Ge2HfTiO6 (Pmm2)

This crystal was modelled from Pb2HfTiO6 (Pmm2; itself made from BaTiO3 by substitution) by replacing Pb by Ge.

How was it computed?
Structure relaxed by PBE in the program VASP. Relaxed separately: the machine-learned potential SevenNet-0.

Computing times, on virtual CPUs of a shared server
Method | k-points | One run
PBE (VASP) | 7×3×6 | 3.5 min on 1 CPU
TPSS (VASP) | 7×3×6 | 3.6 min on 2 CPUs
SevenNet-0 | n/a | under 1 s on 1 CPU
One run is the wall time to compute the 10-atom cell from scratch, at fixed geometry with those k-points, plus any analysis of its bands, orbitals and charges, which differs between methods.

A machine-learned potential finds that this structure, once disturbed, distorts and gains at least 102 meV per atom.

Where are the atoms?
The crystal is orthorhombic (Pmm2). Its primitive cell in POSCAR format:
Ge2HfTiO6
1.0
3.9094 0 0
0 7.7389 0
0 0 4.4671
O Ti Hf Ge
6 1 1 2
Direct
0.5 0 0.0065
0 0.2588 0.0095
0 0 0.4514
0.5 0.5 0.0096
0 0.7412 0.0095
0 0.5 0.4983
0 0.5 0.881
0 0 0.8775
0.5 0.2568 0.2683
0.5 0.7432 0.2683

Hf has 6 O at 1.90 to 2.56 Å; Ti has 5 O at 1.71 to 2.04 Å; Ge has 4 O at 2.21 to 2.31 Å.

What does the calculation predict?
Property | PBE | SevenNet-0
Band gap (eV) | 1.64 | n/a
Formation energy (eV/atom) | −2.268 | −2.298
Volume per atom (Å³) | 13.51 | 13.32
Mean electronic permittivity | 5.84 | n/a
Highest TO phonon at Γ (cm⁻¹) | 808 | 878

In PBE the gap is indirect; the valence edge is mainly O p and Ge s; the conduction edge is mainly Ge p.

What is known of its stability?
At 0 K, PBE finds it unstable, with imaginary vibration at the zone centre (down to 166i cm⁻¹).